Relaxed structures: Pd4Ni2Si3

Films of Pd4Ni2Si3 with (010) faces were cut to different thicknesses. Each has the bulk's composition, and bare surfaces. Indices refer to the conventional cell of the ordered crystal (Amm2). On the hexagonal axes of the simpler crystal in which Ni and Pd aren't told apart, (010) is of the type {10-10}. The in-plane lattice was held at the bulk's, and all atoms relaxed.

The (010) surface of Pd4Ni2Si3 (Amm2), 5.3 Å film, relaxed in PBEsol:
9
Lattice="6.3045 0 0 0 3.4577 0 0 0 17.3556" pbc="T T F"
Pd 4.689 1.729 6.616
Si 0.01 0 6.888
Ni 2.219 0 7.386
Pd 4.614 0 8.678
Pd 0.606 1.729 8.678
Si 3.01 1.729 8.678
Ni 2.219 0 9.97
Si 0.01 0 10.467
Pd 4.689 1.729 10.74

The (010) surface of Pd4Ni2Si3 (Amm2), 10.6 Å film, relaxed in PBEsol:
18
Lattice="6.3045 0 0 0 3.4577 0 0 0 22.662" pbc="T T F"
Pd 4.699 1.729 6.647
Si 0.06 0 6.9
Ni 2.298 0 7.348
Si 3.063 1.729 8.603
Pd 4.73 0 8.748
Pd 0.661 1.729 8.665
Ni 2.284 0 10.026
Si 0.001 0 10.499
Pd 4.27 1.729 10.872
Pd 1.118 1.729 11.79
Si 3.153 0 12.163
Ni 5.436 0 12.636
Pd 1.577 0 13.914
Pd 3.813 1.729 13.997
Si 6.216 1.729 14.059
Ni 5.45 0 15.314
Si 3.212 0 15.762
Pd 1.546 1.729 16.015

The (010) surface of Pd4Ni2Si3 (Amm2), 15.9 Å film, relaxed in PBEsol:
27
Lattice="6.3045 0 0 0 3.4577 0 0 0 27.9684" pbc="T T F"
Pd 4.725 1.729 6.647
Si 0.082 0 6.899
Ni 2.321 0 7.346
Si 3.087 1.729 8.604
Pd 4.751 0 8.747
Pd 0.686 1.729 8.67
Ni 2.305 0 10.027
Si 0.024 0 10.495
Pd 4.282 1.729 10.872
Pd 1.163 1.729 11.806
Si 3.155 0 12.178
Ni 5.451 0 12.622
Pd 1.591 0 13.984
Pd 3.801 1.729 13.984
Si 6.196 1.729 13.984
Ni 5.451 0 15.346
Si 3.155 0 15.79
Pd 1.163 1.729 16.162
Pd 4.282 1.729 17.097
Si 0.024 0 17.473
Ni 2.305 0 17.941
Pd 4.751 0 19.222
Pd 0.686 1.729 19.299
Si 3.087 1.729 19.364
Ni 2.321 0 20.623
Si 0.082 0 21.07
Pd 4.725 1.729 21.321

The (010) surface of Pd4Ni2Si3 (Amm2), 21.2 Å film, relaxed in PBEsol:
36
Lattice="6.3045 0 0 0 3.4577 0 0 0 33.2748" pbc="T T F"
Pd 4.738 1.729 6.648
Si 0.096 0 6.902
Ni 2.335 0 7.347
Si 3.1 1.729 8.606
Pd 4.764 0 8.747
Pd 0.7 1.729 8.67
Ni 2.318 0 10.028
Si 0.036 0 10.498
Pd 4.296 1.729 10.872
Pd 1.175 1.729 11.806
Si 3.168 0 12.182
Ni 5.464 0 12.622
Pd 1.601 0 13.983
Pd 3.813 1.729 13.988
Si 6.206 1.729 13.987
Ni 5.457 0 15.346
Si 3.162 0 15.79
Pd 1.161 1.729 16.163
Pd 4.313 1.729 17.112
Si 0.01 0 17.485
Ni 2.305 0 17.929
Pd 4.753 0 19.292
Pd 0.661 1.729 19.287
Si 3.054 1.729 19.287
Ni 2.311 0 20.653
Si 0.016 0 21.092
Pd 4.327 1.729 21.469
Pd 1.144 1.729 22.403
Si 3.188 0 22.777
Ni 5.47 0 23.246
Pd 1.612 0 24.528
Pd 3.852 1.729 24.605
Si 6.252 1.729 24.669
Ni 5.487 0 25.927
Si 3.249 0 26.373
Pd 1.586 1.729 26.627
